Computed properties of RaO10 (P4/mmm)

RaO10 was derived from BaO10 (P4/mmm) by replacing Ba by Ca, then replacing Ca by Ra.

The geometry is from rev-vdW-DF2 (VASP, 520 eV cutoff) under symmetry constraints. Single-point runs followed with r2SCAN-L (VASP).

Computing times, on virtual CPUs of a shared Intel Xeon server
Method | k-points | One run
rev-vdW-DF2 (VASP) | 6×6×6 | 2.4 min on 6 CPUs
r2SCAN-L (VASP) | 6×6×6 | 3.8 min on 2 CPUs
One run is the wall time to compute the 11-atom cell from scratch, at fixed geometry with those k-points, plus any analysis of its bands, orbitals and charges, which differs between methods.

Optical values are for the mean permittivity over polarisations, from direct transitions, broadened by 0.1 eV or more, and lack excitons, local fields and phonons. They have a k-mesh of their own (14×14×14), which can leave them a few per cent off. In tests on known crystals, the index and extinction at 193 nm were typically 0.1 off, and at times 0.6. r2SCAN-L is an orbital-free form of r2SCAN, which takes the density's Laplacian in place of the kinetic energy density. The density of states is a broadened average over interpolated bands, and can be 20% or more from the value at the Fermi level itself.

The crystal is tetragonal (P4/mmm). Its primitive cell in extended XYZ format, in Å:
11
Lattice="6.2786 0 0 0 6.2786 0 0 0 5.1416" pbc="T T T"
O 3.139 3.139 0.624
O 3.139 3.139 4.518
O 2.507 0 1.058
O 3.771 0 4.083
O 0 2.507 1.058
O 0 3.771 4.083
O 3.771 0 1.058
O 2.507 0 4.083
O 0 3.771 1.058
O 0 2.507 4.083
Ra 0 0 0

Property | rev-vdW-DF2 | r2SCAN-L
Formation energy (eV/atom) | −0.436 | n/a
Volume per atom (Å³) | 18.43 | n/a
Reflectance at 589 nm (%) | 28.6 | 28.7
Refractive index at 589 nm | 2.95 | 2.95
Extinction coefficient at 193 nm | 0.55 | 0.27
Density of states within 0.4 eV of E_F (states/eV per atom) | 0.95 | 0.97

It has no band gap in rev-vdW-DF2, and the states at the Fermi level are mainly O p. The hybrid HSEsol in the program VASP has no result, as it failed a test of convergence.